Relaxed structures: In2AlP2As

Hydrostatic pressure was applied to In2AlP2As. The atoms and the lattice relaxed at each pressure.

In2AlP2As (P3m1), at 1.5 GPa, relaxed in r2SCAN (VASP):
{"group": "P3m1", "cell": {"a": 4.087, "c": 10.053}, "sites": [["Al", "1b", "1/3", "2/3", 0.3331], ["As", "1a", 0, 0, 0.7528], ["In", "1a", 0, 0, 0.0119], ["In", "1c", "2/3", "1/3", 0.6528], ["P", "1b", "1/3", "2/3", 0.0999], ["P", "1c", "2/3", "1/3", 0.3995]]}

In2AlP2As (P3m1), at 1.5 GPa, relaxed in PBEsol (Quantum ESPRESSO):
{"group": "P3m1", "cell": {"a": 4.074, "c": 10.008}, "sites": [["Al", "1b", "1/3", "2/3", 0.3337], ["As", "1a", 0, 0, 0.7529], ["In", "1a", 0, 0, 0.0123], ["In", "1c", "2/3", "1/3", 0.6524], ["P", "1b", "1/3", "2/3", 0.0996], ["P", "1c", "2/3", "1/3", 0.3992]]}

In2AlP2As (P3m1), at 3 GPa, relaxed in r2SCAN (VASP):
{"group": "P3m1", "cell": {"a": 4.061, "c": 9.994}, "sites": [["Al", "1b", "1/3", "2/3", 0.3334], ["As", "1a", 0, 0, 0.753], ["In", "1a", 0, 0, 0.0119], ["In", "1c", "2/3", "1/3", 0.6524], ["P", "1b", "1/3", "2/3", 0.1001], ["P", "1c", "2/3", "1/3", 0.3992]]}

In2AlP2As (P3m1), at 3 GPa, relaxed in PBEsol (Quantum ESPRESSO):
{"group": "P3m1", "cell": {"a": 4.047, "c": 9.946}, "sites": [["Al", "1b", "1/3", "2/3", 0.3341], ["As", "1a", 0, 0, 0.7531], ["In", "1a", 0, 0, 0.0123], ["In", "1c", "2/3", "1/3", 0.652], ["P", "1b", "1/3", "2/3", 0.0998], ["P", "1c", "2/3", "1/3", 0.3989]]}

In2AlP2As (P3m1), at 6 GPa, relaxed in r2SCAN (VASP):
{"group": "P3m1", "cell": {"a": 4.014, "c": 9.888}, "sites": [["Al", "1b", "1/3", "2/3", 0.334], ["As", "1a", 0, 0, 0.7533], ["In", "1a", 0, 0, 0.0119], ["In", "1c", "2/3", "1/3", 0.6517], ["P", "1b", "1/3", "2/3", 0.1004], ["P", "1c", "2/3", "1/3", 0.3987]]}

In2AlP2As (P3m1), at 6 GPa, relaxed in PBEsol (Quantum ESPRESSO):
{"group": "P3m1", "cell": {"a": 4.0, "c": 9.837}, "sites": [["Al", "1b", "1/3", "2/3", 0.3347], ["As", "1a", 0, 0, 0.7534], ["In", "1a", 0, 0, 0.0123], ["In", "1c", "2/3", "1/3", 0.6512], ["P", "1b", "1/3", "2/3", 0.1002], ["P", "1c", "2/3", "1/3", 0.3982]]}
